Relaxed structures: Al4PAs2Sb

Hydrostatic pressure was applied to Al4PAs2Sb. The atoms and the lattice relaxed at each pressure.

Al4PAs2Sb (R3m), relaxed in r2SCAN (VASP):
{"group": "R3m", "cell": {"a": 4.063, "c": 39.941}, "sites": [["Al", "3a", 0, 0, 0.004], ["Al", "3a", 0, 0, 0.2441], ["Al", "3a", 0, 0, 0.5003], ["Al", "3a", 0, 0, 0.752], ["As", "3a", 0, 0, 0.0655], ["As", "3a", 0, 0, 0.8136], ["P", "3a", 0, 0, 0.5598], ["Sb", "3a", 0, 0, 0.3107]]}

Al4PAs2Sb (R3m), relaxed in LDA (SIESTA):
{"group": "R3m", "cell": {"a": 4.045, "c": 39.728}, "sites": [["Al", "3a", 0, 0, 0.248], ["Al", "3a", 0, 0, 0.4996], ["Al", "3a", 0, 0, 0.7558], ["Al", "3a", 0, 0, 0.9962], ["As", "3a", 0, 0, 0.1863], ["As", "3a", 0, 0, 0.9346], ["P", "3a", 0, 0, 0.44], ["Sb", "3a", 0, 0, 0.6894]]}

Al4PAs2Sb (R3m), at 1.5 GPa, relaxed in r2SCAN (VASP):
{"group": "R3m", "cell": {"a": 4.036, "c": 39.687}, "sites": [["Al", "3a", 0, 0, 0.248], ["Al", "3a", 0, 0, 0.4997], ["Al", "3a", 0, 0, 0.756], ["Al", "3a", 0, 0, 0.9959], ["As", "3a", 0, 0, 0.1864], ["As", "3a", 0, 0, 0.9345], ["P", "3a", 0, 0, 0.4402], ["Sb", "3a", 0, 0, 0.6894]]}

Al4PAs2Sb (R3m), at 1.5 GPa, relaxed in PBEsol (VASP):
{"group": "R3m", "cell": {"a": 4.033, "c": 39.652}, "sites": [["Al", "3a", 0, 0, 0.004], ["Al", "3a", 0, 0, 0.244], ["Al", "3a", 0, 0, 0.5004], ["Al", "3a", 0, 0, 0.752], ["As", "3a", 0, 0, 0.0655], ["As", "3a", 0, 0, 0.8137], ["P", "3a", 0, 0, 0.56], ["Sb", "3a", 0, 0, 0.3104]]}

Al4PAs2Sb (R3m), at 1.5 GPa, relaxed in LDA (SIESTA):
{"group": "R3m", "cell": {"a": 4.018, "c": 39.467}, "sites": [["Al", "3a", 0, 0, 0.248], ["Al", "3a", 0, 0, 0.4996], ["Al", "3a", 0, 0, 0.7559], ["Al", "3a", 0, 0, 0.9961], ["As", "3a", 0, 0, 0.1863], ["As", "3a", 0, 0, 0.9346], ["P", "3a", 0, 0, 0.44], ["Sb", "3a", 0, 0, 0.6895]]}

Al4PAs2Sb (R3m), at 3 GPa, relaxed in r2SCAN (VASP):
{"group": "R3m", "cell": {"a": 4.011, "c": 39.454}, "sites": [["Al", "3a", 0, 0, 0.248], ["Al", "3a", 0, 0, 0.4997], ["Al", "3a", 0, 0, 0.756], ["Al", "3a", 0, 0, 0.9959], ["As", "3a", 0, 0, 0.1864], ["As", "3a", 0, 0, 0.9344], ["P", "3a", 0, 0, 0.4401], ["Sb", "3a", 0, 0, 0.6895]]}

Al4PAs2Sb (R3m), at 3 GPa, relaxed in PBEsol (VASP):
{"group": "R3m", "cell": {"a": 4.007, "c": 39.408}, "sites": [["Al", "3a", 0, 0, 0.248], ["Al", "3a", 0, 0, 0.4996], ["Al", "3a", 0, 0, 0.7561], ["Al", "3a", 0, 0, 0.9959], ["As", "3a", 0, 0, 0.1863], ["As", "3a", 0, 0, 0.9344], ["P", "3a", 0, 0, 0.44], ["Sb", "3a", 0, 0, 0.6898]]}

Al4PAs2Sb (R3m), at 3 GPa, relaxed in LDA (SIESTA):
{"group": "R3m", "cell": {"a": 3.992, "c": 39.23}, "sites": [["Al", "3a", 0, 0, 0.248], ["Al", "3a", 0, 0, 0.4996], ["Al", "3a", 0, 0, 0.756], ["Al", "3a", 0, 0, 0.9961], ["As", "3a", 0, 0, 0.1863], ["As", "3a", 0, 0, 0.9345], ["P", "3a", 0, 0, 0.44], ["Sb", "3a", 0, 0, 0.6896]]}

Al4PAs2Sb (R3m), at 6 GPa, relaxed in r2SCAN (VASP):
{"group": "R3m", "cell": {"a": 3.966, "c": 39.038}, "sites": [["Al", "3a", 0, 0, 0.0043], ["Al", "3a", 0, 0, 0.2439], ["Al", "3a", 0, 0, 0.5003], ["Al", "3a", 0, 0, 0.7521], ["As", "3a", 0, 0, 0.0657], ["As", "3a", 0, 0, 0.8137], ["P", "3a", 0, 0, 0.5599], ["Sb", "3a", 0, 0, 0.3102]]}

Al4PAs2Sb (R3m), at 6 GPa, relaxed in PBEsol (VASP):
{"group": "R3m", "cell": {"a": 3.96, "c": 38.974}, "sites": [["Al", "3a", 0, 0, 0.0042], ["Al", "3a", 0, 0, 0.2437], ["Al", "3a", 0, 0, 0.5005], ["Al", "3a", 0, 0, 0.7521], ["As", "3a", 0, 0, 0.0657], ["As", "3a", 0, 0, 0.8138], ["P", "3a", 0, 0, 0.5601], ["Sb", "3a", 0, 0, 0.31]]}

Al4PAs2Sb (R3m), at 6 GPa, relaxed in LDA (SIESTA):
{"group": "R3m", "cell": {"a": 3.946, "c": 38.799}, "sites": [["Al", "3a", 0, 0, 0.248], ["Al", "3a", 0, 0, 0.4996], ["Al", "3a", 0, 0, 0.7561], ["Al", "3a", 0, 0, 0.996], ["As", "3a", 0, 0, 0.1862], ["As", "3a", 0, 0, 0.9344], ["P", "3a", 0, 0, 0.4399], ["Sb", "3a", 0, 0, 0.6898]]}
